Relaxed structures: FeSb3

One point defect at a time was put into FeSb3: Fe vacancy; Sb vacancy; Fe-on-Sb antisite. The perfect cell has 32 atoms. Its lattice was held, and the atoms relaxed.

A neutral Fe vacancy in FeSb3 (Im-3), 32-atom cell, spin-polarized, relaxed in PBE:
{"group": "R-3", "cell": {"a": 12.987, "c": 15.905}, "sites": [["Fe", "3b", 0, 0, 0.5], ["Fe", "9d", 0, 0.5, 0.5], ["Fe", "9e", 0, 0.5, 0], ["Sb", "18f", 0.0039, 0.836, 0.5866], ["Sb", "18f", 0.005, 0.8286, 0.082], ["Sb", "18f", 0.055, 0.2695, 0.6946], ["Sb", "18f", 0.0574, 0.2753, 0.1928]]}

A neutral Sb vacancy in FeSb3 (Im-3), 32-atom cell, spin-polarized, relaxed in PBE:
31
Lattice="-5.3017 3.7489 6.4933 -5.3017 -7.4978 0 5.3017 -3.7489 6.4933" pbc="T T T"
Sb -0.853 0.603 3.132
Fe -3.949 -5.609 3.244
Fe -1.33 -1.905 3.244
Sb -1.916 -4.268 3.575
Sb -0.917 -8.817 4.344
Sb -5.278 -3.707 4.299
Sb 2.706 -3.694 4.344
Sb -3.566 -1.286 4.299
Sb -2.66 1.881 5.259
Sb -3.563 -6.858 5.442
Sb -0.04 -5.595 5.355
Sb -0.023 -1.852 5.442
Sb -8.042 -1.9 5.492
Sb -6.191 0.718 5.492
Fe -6.666 -3.822 6.437
Fe -3.92 0.061 6.437
Fe -1.327 -7.5 6.491
Fe 1.327 -3.747 6.491
Sb 0.909 -8.149 7.536
Sb -5.246 -5.649 7.512
Sb 2.685 -5.638 7.536
Sb -1.725 -0.669 7.512
Sb 2.7 -1.909 7.621
Sb -1.759 -6.17 8.622
Sb -7.968 -3.767 8.645
Sb -0.071 -3.783 8.622
Sb -4.406 1.27 8.645
Fe -3.986 -5.596 9.732
Fe -1.355 -1.875 9.732
Sb 0.877 -0.62 9.78
Sb -3.417 -3.207 9.864

A neutral Fe-on-Sb antisite in FeSb3 (Im-3), 32-atom cell, spin-polarized, relaxed in PBE:
32
Lattice="-5.3017 3.7489 6.4933 -5.3017 -7.4978 0 5.3017 -3.7489 6.4933" pbc="T T T"
Sb -4.397 -4.423 1.04
Sb -2.597 -1.877 1.04
Fe -3.96 -5.632 3.236
Fe -1.312 -1.887 3.236
Sb -0.909 0.643 3.215
Sb -1.759 -4.379 3.333
Sb -5.218 -3.725 4.348
Sb -3.529 -1.336 4.348
Sb -0.897 -8.806 4.352
Sb 2.702 -3.717 4.352
Sb -3.547 -6.834 5.444
Sb -0.087 -5.562 5.397
Sb -0.041 -1.875 5.444
Sb -2.651 1.874 5.403
Sb -7.976 -1.834 5.481
Sb -6.231 0.633 5.481
Fe -1.32 -7.501 6.497
Fe 1.33 -3.753 6.497
Fe -6.511 -3.643 6.546
Fe -4.038 -0.145 6.546
Sb -5.205 -5.615 7.514
Sb -1.743 -0.719 7.514
Sb 2.697 -1.907 7.626
Fe -5.429 -1.785 7.582
Sb -1.733 -6.191 8.643
Sb -0.043 -3.8 8.643
Sb -7.912 -3.759 8.665
Sb -4.395 1.215 8.665
Sb -3.731 -2.985 9.401
Fe -3.961 -5.602 9.739
Fe -1.34 -1.896 9.739
Sb 0.915 -0.647 9.831
